Relaxed structures: BiCuSeO

Hydrostatic pressure was applied to BiCuSeO. The atoms and the lattice relaxed at each pressure.

BiCuSeO (P4/nmm), relaxed in LDA (CP2K):
{"group": "P4/nmm", "origin": 2, "cell": {"a": 3.882, "c": 8.901}, "sites": [["Bi", "2c", 0.25, 0.25, 0.8573], ["Cu", "2b", 0.25, 0.75, 0.5], ["O", "2a", 0.25, 0.75, 0], ["Se", "2c", 0.25, 0.25, 0.3278]]}

BiCuSeO (P4/nmm), at 2.5 GPa, relaxed in r2SCAN (VASP):
{"group": "P4/nmm", "origin": 2, "cell": {"a": 3.897, "c": 8.89}, "sites": [["Bi", "2c", 0.25, 0.25, 0.8585], ["Cu", "2b", 0.25, 0.75, 0.5], ["O", "2a", 0.25, 0.75, 0], ["Se", "2c", 0.25, 0.25, 0.3261]]}

BiCuSeO (P4/nmm), at 2.5 GPa, relaxed in PBEsol (VASP):
{"group": "P4/nmm", "origin": 2, "cell": {"a": 3.877, "c": 8.75}, "sites": [["Bi", "2c", 0.25, 0.25, 0.8557], ["Cu", "2b", 0.25, 0.75, 0.5], ["O", "2a", 0.25, 0.75, 0], ["Se", "2c", 0.25, 0.25, 0.3251]]}

BiCuSeO (P4/nmm), at 2.5 GPa, relaxed in LDA (CP2K):
{"group": "P4/nmm", "origin": 2, "cell": {"a": 3.86, "c": 8.77}, "sites": [["Bi", "2c", 0.25, 0.25, 0.8554], ["Cu", "2b", 0.25, 0.75, 0.5], ["O", "2a", 0.25, 0.75, 0], ["Se", "2c", 0.25, 0.25, 0.3263]]}

BiCuSeO (P4/nmm), at 5 GPa, relaxed in r2SCAN (VASP):
{"group": "P4/nmm", "origin": 2, "cell": {"a": 3.875, "c": 8.776}, "sites": [["Bi", "2c", 0.25, 0.25, 0.8568], ["Cu", "2b", 0.25, 0.75, 0.5], ["O", "2a", 0.25, 0.75, 0], ["Se", "2c", 0.25, 0.25, 0.3249]]}

BiCuSeO (P4/nmm), at 5 GPa, relaxed in PBEsol (VASP):
{"group": "P4/nmm", "origin": 2, "cell": {"a": 3.858, "c": 8.628}, "sites": [["Bi", "2c", 0.25, 0.25, 0.854], ["Cu", "2b", 0.25, 0.75, 0.5], ["O", "2a", 0.25, 0.75, 0], ["Se", "2c", 0.25, 0.25, 0.3239]]}

BiCuSeO (P4/nmm), at 5 GPa, relaxed in LDA (CP2K):
{"group": "P4/nmm", "origin": 2, "cell": {"a": 3.841, "c": 8.651}, "sites": [["Bi", "2c", 0.25, 0.25, 0.8537], ["Cu", "2b", 0.25, 0.75, 0.5], ["O", "2a", 0.25, 0.75, 0], ["Se", "2c", 0.25, 0.25, 0.3251]]}

BiCuSeO (P4/nmm), at 7.5 GPa, relaxed in r2SCAN (VASP):
{"group": "P4/nmm", "origin": 2, "cell": {"a": 3.855, "c": 8.675}, "sites": [["Bi", "2c", 0.25, 0.25, 0.8553], ["Cu", "2b", 0.25, 0.75, 0.5], ["O", "2a", 0.25, 0.75, 0], ["Se", "2c", 0.25, 0.25, 0.324]]}

BiCuSeO (P4/nmm), at 7.5 GPa, relaxed in PBEsol (VASP):
{"group": "P4/nmm", "origin": 2, "cell": {"a": 3.841, "c": 8.516}, "sites": [["Bi", "2c", 0.25, 0.25, 0.8524], ["Cu", "2b", 0.25, 0.75, 0.5], ["O", "2a", 0.25, 0.75, 0], ["Se", "2c", 0.25, 0.25, 0.3228]]}

BiCuSeO (P4/nmm), at 7.5 GPa, relaxed in LDA (CP2K):
{"group": "P4/nmm", "origin": 2, "cell": {"a": 3.825, "c": 8.542}, "sites": [["Bi", "2c", 0.25, 0.25, 0.8522], ["Cu", "2b", 0.25, 0.75, 0.5], ["O", "2a", 0.25, 0.75, 0], ["Se", "2c", 0.25, 0.25, 0.324]]}

BiCuSeO (P4/nmm), at 10 GPa, relaxed in r2SCAN (VASP):
{"group": "P4/nmm", "origin": 2, "cell": {"a": 3.838, "c": 8.58}, "sites": [["Bi", "2c", 0.25, 0.25, 0.854], ["Cu", "2b", 0.25, 0.75, 0.5], ["O", "2a", 0.25, 0.75, 0], ["Se", "2c", 0.25, 0.25, 0.3231]]}

BiCuSeO (P4/nmm), at 10 GPa, relaxed in PBEsol (VASP):
{"group": "P4/nmm", "origin": 2, "cell": {"a": 3.827, "c": 8.415}, "sites": [["Bi", "2c", 0.25, 0.25, 0.851], ["Cu", "2b", 0.25, 0.75, 0.5], ["O", "2a", 0.25, 0.75, 0], ["Se", "2c", 0.25, 0.25, 0.3218]]}

BiCuSeO (P4/nmm), at 10 GPa, relaxed in LDA (CP2K):
{"group": "P4/nmm", "origin": 2, "cell": {"a": 3.81, "c": 8.442}, "sites": [["Bi", "2c", 0.25, 0.25, 0.8508], ["Cu", "2b", 0.25, 0.75, 0.5], ["O", "2a", 0.25, 0.75, 0], ["Se", "2c", 0.25, 0.25, 0.323]]}
